Relaxed structures: Al4CO4

In Al4CO4, one Al atom in 24 (site 2 of 3) was replaced by Cr or Pd. All runs used one cell of 54 atoms, in which the atoms and the lattice relaxed.

Cr substituting for Al (site 2 of 3) in Al4CO4 (Cmc21), 1 in 24, spin-polarized, relaxed in HSE06:
54
Lattice="0 -8.5509 0.0081 0 0.0086 -9.1009 8.6698 -4.2754 0.004" pbc="T T T"
Al 5.783 -9.072 -9.09
Al 8.667 -4.796 -9.094
Al 2.89 -7.686 -8.37
Al 8.668 -7.679 -8.367
Al 5.782 -3.403 -8.371
C 5.787 -10.214 -7.502
C 2.89 -5.943 -7.5
C 8.662 -5.938 -7.506
O 0.011 -4.771 -7.285
O 5.769 -4.771 -7.285
O 2.89 -9.022 -7.216
Al 7.357 -9.922 -6.452
Al 1.315 -5.677 -6.456
Al 4.465 -5.677 -6.456
Al 7.093 -5.646 -6.456
Al 4.253 -9.898 -6.427
Al 1.527 -1.347 -6.435
O 5.796 -6.851 -5.951
O 8.654 -11.127 -5.947
O 2.89 -2.432 -5.736
O 7.279 -9.044 -4.87
O 1.489 -4.831 -4.858
O 4.291 -4.831 -4.858
O 7.171 -4.768 -4.874
O 1.201 -0.587 -4.854
O 4.579 -9.138 -4.846
Al 8.579 -12.258 -4.53
Al 5.871 -7.983 -4.534
Al 2.89 -3.777 -4.491
Cr 2.89 -9.509 -3.962
Al 0.024 -5.127 -3.808
Al 5.755 -5.127 -3.808
C 8.661 -11.138 -2.932
C 5.789 -6.862 -2.936
C 2.89 -2.66 -2.897
O 2.89 -8.089 -2.741
O 8.667 -8.047 -2.7
O 5.782 -3.772 -2.704
Al 7.101 -11.418 -1.884
Al 1.574 -7.193 -1.92
Al 4.206 -7.193 -1.92
Al 7.349 -7.143 -1.888
Al 1.308 -2.88 -1.876
Al 4.472 -2.88 -1.876
O 5.781 -10.234 -1.382
O 2.89 -5.992 -1.406
O 8.669 -5.958 -1.386
O 1.422 -8.019 -0.303
O 4.358 -8.019 -0.303
O 7.191 -7.995 -0.294
O 1.476 -3.736 -0.291
O 4.304 -3.736 -0.291
O 7.259 -3.72 -0.298
Al 2.89 -4.828 -0.01

Cr substituting for Al (site 2 of 3) in Al4CO4 (Cmc21), 1 in 24, spin-polarized, relaxed in PBEsol:
54
Lattice="0 -8.5346 0.0053 0 0.0056 -9.1098 8.7172 -4.2673 0.0026" pbc="T T T"
Al 5.815 -9.046 -9.091
Al 8.714 -4.779 -9.094
Al 2.906 -7.669 -8.383
Al 0.003 -3.394 -8.382
Al 5.808 -3.394 -8.382
C 5.815 -10.192 -7.506
C 2.906 -5.928 -7.513
C 8.713 -5.925 -7.508
O 0.013 -4.777 -7.301
O 5.799 -4.777 -7.301
O 2.906 -9.005 -7.218
Al 7.397 -9.917 -6.463
Al 1.325 -5.682 -6.467
Al 4.486 -5.682 -6.467
Al 7.132 -5.65 -6.466
Al 4.276 -9.887 -6.427
Al 1.535 -1.352 -6.432
O 8.705 -11.13 -5.962
O 5.824 -6.863 -5.964
O 2.906 -2.44 -5.742
O 7.323 -9.036 -4.876
O 1.499 -4.834 -4.862
O 4.313 -4.834 -4.862
O 7.206 -4.769 -4.878
O 4.608 -9.147 -4.825
O 1.203 -0.612 -4.83
Al 8.622 -12.248 -4.525
Al 5.907 -7.981 -4.528
Al 2.906 -3.78 -4.488
Cr 2.906 -9.498 -3.982
Al 0.028 -5.121 -3.813
Al 5.783 -5.121 -3.813
C 8.708 -11.12 -2.936
C 5.821 -6.853 -2.938
C 2.906 -2.643 -2.907
O 2.906 -8.074 -2.774
O 8.714 -8.019 -2.712
O 5.815 -3.751 -2.715
Al 7.142 -11.386 -1.889
Al 1.581 -7.181 -1.933
Al 4.231 -7.181 -1.933
Al 7.387 -7.119 -1.891
Al 1.315 -2.852 -1.888
Al 4.496 -2.852 -1.888
O 5.818 -10.193 -1.392
O 2.906 -5.975 -1.424
O 8.711 -5.926 -1.394
O 1.434 -8.003 -0.307
O 4.378 -8.003 -0.307
O 7.23 -7.967 -0.289
O 1.485 -3.717 -0.297
O 4.326 -3.717 -0.297
O 7.299 -3.7 -0.292
Al 2.906 -4.809 -0.016

Cr substituting for Al (site 2 of 3) in Al4CO4 (Cmc21), 1 in 24, spin-polarized, relaxed in r2SCAN:
54
Lattice="0 -8.5304 0.0073 0 0.0078 -9.0976 8.6812 -4.2652 0.0037" pbc="T T T"
Al 5.791 -9.043 -9.084
Al 8.678 -4.777 -9.087
Al 2.894 -7.667 -8.364
Al -0.001 -3.396 -8.365
Al 5.788 -3.396 -8.365
C 5.795 -10.188 -7.499
C 2.894 -5.926 -7.499
C 8.674 -5.923 -7.502
O 0.012 -4.768 -7.285
O 5.776 -4.768 -7.285
O 2.894 -9.003 -7.209
Al 7.367 -9.907 -6.451
Al 1.318 -5.673 -6.455
Al 4.469 -5.673 -6.455
Al 7.102 -5.642 -6.455
Al 4.26 -9.884 -6.424
Al 1.527 -1.353 -6.432
O 8.666 -11.117 -5.951
O 5.802 -6.852 -5.955
O 2.894 -2.44 -5.739
O 7.294 -9.026 -4.868
O 1.49 -4.826 -4.855
O 4.298 -4.826 -4.855
O 7.175 -4.761 -4.872
O 4.592 -9.132 -4.836
O 1.195 -0.602 -4.844
Al 8.587 -12.236 -4.524
Al 5.882 -7.971 -4.528
Al 2.894 -3.776 -4.486
Cr 2.894 -9.492 -3.971
Al 0.026 -5.114 -3.803
Al 5.761 -5.114 -3.803
C 8.672 -11.112 -2.931
C 5.796 -6.847 -2.935
C 2.894 -2.657 -2.894
O 2.894 -8.067 -2.747
O 8.678 -8.02 -2.701
O 5.791 -3.755 -2.704
Al 7.111 -11.381 -1.885
Al 1.575 -7.172 -1.923
Al 4.212 -7.172 -1.923
Al 7.358 -7.116 -1.888
Al 1.309 -2.86 -1.878
Al 4.478 -2.86 -1.878
O 5.79 -10.192 -1.389
O 2.894 -5.966 -1.415
O 8.678 -5.927 -1.392
O 1.426 -7.996 -0.302
O 4.361 -7.996 -0.302
O 7.202 -7.968 -0.292
O 1.476 -3.72 -0.291
O 4.312 -3.72 -0.291
O 7.267 -3.703 -0.296
Al 2.894 -4.808 -0.012

Cr substituting for Al (site 2 of 3) in Al4CO4 (Cmc21), 1 in 24, spin-polarized, relaxed in r2SCAN+rVV10:
54
Lattice="0 -8.4978 0.0061 0 0.0064 -9.0789 8.6812 -4.2489 0.003" pbc="T T T"
Al 5.791 -9.001 -9.064
Al 8.678 -4.752 -9.067
Al 2.894 -7.639 -8.344
Al 0 -3.384 -8.349
Al 5.788 -3.384 -8.349
C 5.795 -10.149 -7.483
C 2.894 -5.9 -7.484
C 8.674 -5.9 -7.486
O 0.011 -4.758 -7.275
O 5.776 -4.758 -7.275
O 2.894 -8.97 -7.188
Al 4.26 -9.856 -6.41
Al 7.368 -9.879 -6.44
Al 1.318 -5.659 -6.444
Al 4.469 -5.659 -6.444
Al 7.101 -5.63 -6.443
Al 1.527 -1.358 -6.416
O 8.669 -11.089 -5.946
O 5.8 -6.84 -5.949
O 2.894 -2.445 -5.734
O 7.297 -8.997 -4.861
O 7.172 -4.748 -4.864
O 4.598 -9.117 -4.817
O 1.489 -4.814 -4.845
O 4.298 -4.814 -4.845
O 1.19 -0.619 -4.823
Al 8.586 -12.199 -4.513
Al 5.883 -7.95 -4.516
Al 2.894 -3.77 -4.475
Cr 2.894 -9.456 -3.965
Al 0.028 -5.094 -3.795
Al 5.76 -5.094 -3.795
C 8.673 -11.071 -2.926
C 5.796 -6.823 -2.929
C 2.894 -2.647 -2.888
O 2.894 -8.031 -2.746
O 8.678 -7.982 -2.698
O 5.791 -3.733 -2.701
Al 7.111 -11.329 -1.883
Al 1.576 -7.138 -1.921
Al 4.212 -7.138 -1.921
Al 7.358 -7.08 -1.886
Al 1.308 -2.838 -1.877
Al 4.479 -2.838 -1.877
O 5.791 -10.138 -1.394
O 2.894 -5.931 -1.42
O 8.677 -5.889 -1.397
O 1.428 -7.96 -0.3
O 4.359 -7.96 -0.3
O 7.202 -7.93 -0.291
O 1.475 -3.698 -0.292
O 4.313 -3.698 -0.292
O 7.267 -3.681 -0.294
Al 2.894 -4.781 -0.014

Pd substituting for Al (site 2 of 3) in Al4CO4 (Cmc21), 1 in 24, spin-polarized, relaxed in HSE06:
54
Lattice="0 -8.5886 0.0504 0 0.0536 -9.1823 8.6387 -4.2943 0.0252" pbc="T T T"
Al 5.775 -9.073 -9.111
Al 8.623 -4.779 -9.136
Al 2.88 -7.699 -8.422
Al 8.629 -7.674 -8.388
Al 5.769 -3.379 -8.413
C 8.628 -5.924 -7.554
C 5.77 -10.218 -7.529
C 2.88 -5.954 -7.53
O 2.88 -9.162 -7.434
O 0 -4.721 -7.297
O 5.759 -4.721 -7.297
Al 4.223 -9.849 -6.493
Al 1.288 -5.683 -6.491
Al 4.471 -5.683 -6.491
Al 7.099 -5.589 -6.472
Al 1.536 -1.26 -6.543
Al 7.299 -9.883 -6.447
O 5.843 -6.788 -5.967
O 8.555 -11.082 -5.942
O 2.88 -2.402 -5.712
O 1.355 -8.827 -5.096
O 4.404 -8.827 -5.096
O 1.462 -4.84 -4.883
O 4.297 -4.84 -4.883
O 7.212 -4.767 -4.859
O 7.186 -9.061 -4.834
Al 5.803 -7.938 -4.57
Al 8.595 -12.233 -4.545
Al 2.88 -3.828 -4.542
Pd 2.88 -9.718 -3.889
Al 8.634 -9.433 -3.793
Al 5.763 -5.138 -3.818
C 0.005 -6.876 -2.927
C 5.754 -6.876 -2.927
C 2.88 -2.783 -2.86
O 0.001 -3.78 -2.708
O 5.758 -3.78 -2.708
O 2.88 -8.305 -2.488
Al 1.559 -7.272 -1.873
Al 4.2 -7.272 -1.873
Al 7.309 -7.18 -1.867
Al 7.089 -11.474 -1.842
Al 1.281 -2.917 -1.818
Al 4.478 -2.917 -1.818
O 2.88 -6.055 -1.387
O 0.001 -1.703 -1.369
O 5.758 -10.292 -1.319
O 7.181 -8.049 -0.272
O 1.468 -3.786 -0.256
O 4.291 -3.786 -0.256
O 7.217 -3.754 -0.297
O 1.366 -8.018 -0.226
O 4.394 -8.018 -0.226
Al 2.88 -4.895 0.023

Pd substituting for Al (site 2 of 3) in Al4CO4 (Cmc21), 1 in 24, spin-polarized, relaxed in PBEsol:
54
Lattice="0 -8.5763 0.0536 0 0.0568 -9.2018 8.6782 -4.2882 0.0268" pbc="T T T"
Al 5.804 -9.047 -9.116
Al 8.66 -4.759 -9.143
Al 2.893 -7.685 -8.443
Al 8.672 -7.656 -8.402
Al 5.791 -3.368 -8.429
C 8.669 -5.908 -7.563
C 5.794 -10.196 -7.536
O 2.893 -9.167 -7.47
C 2.893 -5.943 -7.546
O 0 -4.718 -7.311
O 5.785 -4.718 -7.311
Al 1.545 -1.256 -6.557
Al 7.329 -9.872 -6.456
Al 4.24 -9.832 -6.503
Al 1.295 -5.689 -6.505
Al 4.49 -5.689 -6.505
Al 7.135 -5.583 -6.483
O 8.587 -11.081 -5.957
O 5.877 -6.793 -5.983
O 2.893 -2.402 -5.723
O 1.391 -8.779 -5.113
O 4.394 -8.779 -5.113
O 1.467 -4.843 -4.891
O 4.318 -4.843 -4.891
O 7.253 -4.772 -4.858
O 7.21 -9.06 -4.831
Al 5.825 -7.932 -4.567
Al 8.639 -12.22 -4.541
Al 2.893 -3.831 -4.541
Pd 2.893 -9.715 -3.902
Al 8.674 -9.422 -3.796
Al 5.79 -5.134 -3.823
C 0.004 -6.868 -2.927
C 5.781 -6.868 -2.927
C 2.893 -2.782 -2.866
O 0.004 -3.763 -2.718
O 5.781 -3.763 -2.718
O 2.893 -8.311 -2.491
Al 1.563 -7.266 -1.881
Al 4.222 -7.266 -1.881
Al 7.342 -7.162 -1.867
Al 7.121 -11.45 -1.84
Al 1.293 -2.897 -1.822
Al 4.493 -2.897 -1.822
O 2.893 -6.046 -1.399
O -0.001 -1.685 -1.371
O 5.786 -10.261 -1.318
O 7.216 -8.029 -0.265
O 1.476 -3.776 -0.253
O 4.31 -3.776 -0.253
O 7.247 -3.741 -0.291
O 1.368 -7.997 -0.221
O 4.417 -7.997 -0.221
Al 2.893 -4.887 0.023

Pd substituting for Al (site 2 of 3) in Al4CO4 (Cmc21), 1 in 24, spin-polarized, relaxed in r2SCAN:
54
Lattice="0 -8.5722 0.0512 0 0.0543 -9.1829 8.6471 -4.2861 0.0256" pbc="T T T"
Al 5.781 -9.047 -9.108
Al 8.631 -4.76 -9.133
Al 2.882 -7.685 -8.419
Al 8.637 -7.658 -8.383
Al 5.775 -3.372 -8.408
C 8.636 -5.909 -7.553
C 5.775 -10.195 -7.528
C 2.882 -5.942 -7.529
O 2.882 -9.154 -7.443
O 8.645 -9.002 -7.271
O 5.766 -4.716 -7.296
Al 4.226 -9.837 -6.494
Al 1.288 -5.682 -6.493
Al 4.477 -5.682 -6.493
Al 7.108 -5.584 -6.472
Al 1.539 -1.265 -6.546
Al 7.303 -9.87 -6.446
O 5.854 -6.788 -5.974
O 8.558 -11.074 -5.948
O 2.882 -2.414 -5.725
O 1.363 -8.802 -5.103
O 4.402 -8.802 -5.103
O 1.46 -4.838 -4.883
O 4.305 -4.838 -4.883
O 7.22 -4.763 -4.856
O 7.192 -9.049 -4.83
Al 5.807 -7.927 -4.567
Al 8.605 -12.213 -4.541
Al 2.882 -3.831 -4.544
Pd 2.882 -9.713 -3.883
Al 8.642 -9.413 -3.788
Al 5.77 -5.127 -3.813
C 0.004 -6.863 -2.926
C 5.76 -6.863 -2.926
C 2.882 -2.8 -2.854
O 0.001 -3.766 -2.708
O 5.764 -3.766 -2.708
O 2.882 -8.282 -2.486
Al 1.559 -7.249 -1.874
Al 4.206 -7.249 -1.874
Al 7.316 -7.157 -1.866
Al 7.096 -11.443 -1.84
Al 1.283 -2.903 -1.816
Al 4.482 -2.903 -1.816
O 2.882 -6.03 -1.394
O 0.002 -1.685 -1.373
O 5.763 -10.258 -1.322
O 7.19 -8.027 -0.269
O 1.467 -3.775 -0.252
O 4.298 -3.775 -0.252
O 7.222 -3.741 -0.295
O 1.368 -7.994 -0.223
O 4.397 -7.994 -0.223
Al 2.882 -4.88 0.024

Pd substituting for Al (site 2 of 3) in Al4CO4 (Cmc21), 1 in 24, spin-polarized, relaxed in r2SCAN+rVV10:
54
Lattice="0 -8.5376 0.052 0 0.0551 -9.1668 8.6456 -4.2688 0.026" pbc="T T T"
Al 5.78 -9 -9.087
Al 8.629 -4.731 -9.113
Al 2.882 -7.653 -8.402
Al 8.637 -7.626 -8.366
Al 5.772 -3.357 -8.392
C 5.773 -10.151 -7.512
C 2.882 -5.915 -7.515
C 8.636 -5.882 -7.538
O 2.882 -9.127 -7.437
O 8.644 -8.97 -7.257
O 5.765 -4.701 -7.283
Al 4.224 -9.802 -6.482
Al 1.286 -5.669 -6.482
Al 4.478 -5.669 -6.482
Al 7.108 -5.567 -6.46
Al 1.54 -1.265 -6.534
Al 7.301 -9.835 -6.434
O 5.856 -6.774 -5.97
O 8.553 -11.043 -5.944
O 2.882 -2.412 -5.716
O 1.373 -8.761 -5.093
O 4.391 -8.761 -5.093
O 1.457 -4.827 -4.874
O 4.306 -4.827 -4.874
O 7.189 -9.021 -4.817
O 7.221 -4.752 -4.843
Al 5.805 -7.901 -4.556
Al 8.604 -12.17 -4.53
Al 2.882 -3.826 -4.535
Pd 2.882 -9.676 -3.875
Al 8.64 -9.374 -3.778
Al 5.769 -5.105 -3.804
C 0.005 -6.836 -2.918
C 5.759 -6.836 -2.918
C 2.882 -2.795 -2.848
O 0.001 -3.742 -2.705
O 5.763 -3.742 -2.705
O 2.882 -8.256 -2.473
Al 1.559 -7.217 -1.87
Al 4.205 -7.217 -1.87
Al 7.315 -7.12 -1.862
Al 7.094 -11.388 -1.836
Al 1.283 -2.881 -1.813
Al 4.481 -2.881 -1.813
O 2.882 -5.996 -1.399
O 0.002 -1.664 -1.375
O 5.762 -10.202 -1.323
O 7.191 -7.988 -0.267
O 1.466 -3.754 -0.251
O 4.298 -3.754 -0.251
O 7.218 -3.719 -0.293
O 1.366 -7.952 -0.218
O 4.398 -7.952 -0.218
Al 2.882 -4.854 0.024
